Relaxed structures: InAlN2

Films of InAlN2 with (010) faces were cut to different thicknesses. Each has the bulk's composition, and bare surfaces. Indices refer to the conventional cell of the ordered crystal (Pmc21). The in-plane lattice was held at the bulk's, and all atoms relaxed.

The (010) surface of InAlN2 (Pmc21), 5.8 Å film, relaxed in PBE (VASP):
8
Lattice="5.4237 0 0 0 3.3218 0 0 0 16.767" pbc="T T F"
N 4.896 1.661 6.579
In 2.834 1.661 6.787
Al 5.395 0 7.295
N 1.844 0 7.624
N 4.555 0 9.143
Al 2.684 0 9.472
In 0.122 1.661 9.98
N 2.184 1.661 10.188

The (010) surface of InAlN2 (Pmc21), 11.6 Å film, relaxed in PBE (VASP):
16
Lattice="5.4237 0 0 0 3.3218 0 0 0 22.583" pbc="T T F"
N 4.932 1.661 6.584
In 2.871 1.661 6.727
Al 5.405 0 7.361
N 1.877 0 7.609
N 4.589 0 9.149
Al 2.702 0 9.364
N 2.173 1.661 10.195
In 5.389 1.661 10.237
In 2.677 1.661 12.346
N 4.885 1.661 12.388
Al 5.414 0 13.219
N 1.877 0 13.434
N 4.589 0 14.974
Al 2.694 0 15.222
In 0.159 1.661 15.856
N 2.22 1.661 15.999

The (010) surface of InAlN2 (Pmc21), 17.4 Å film, relaxed in PBE (VASP):
24
Lattice="5.4237 0 0 0 3.3218 0 0 0 28.399" pbc="T T F"
N 4.942 1.661 6.584
In 2.881 1.661 6.724
Al 5.415 0 7.363
N 1.888 0 7.607
N 4.6 0 9.15
Al 2.714 0 9.359
N 2.181 1.661 10.192
In 5.394 1.661 10.247
In 2.698 1.661 12.327
N 4.899 1.661 12.393
Al 5.412 0 13.259
N 1.884 0 13.424
N 4.595 0 14.975
Al 2.7 0 15.14
N 2.187 1.661 16.006
In 5.41 1.661 16.072
In 2.682 1.661 18.152
N 4.893 1.661 18.207
Al 0.002 0 19.04
N 1.889 0 19.249
N 4.599 0 20.792
Al 2.703 0 21.036
In 0.17 1.661 21.675
N 2.23 1.661 21.815
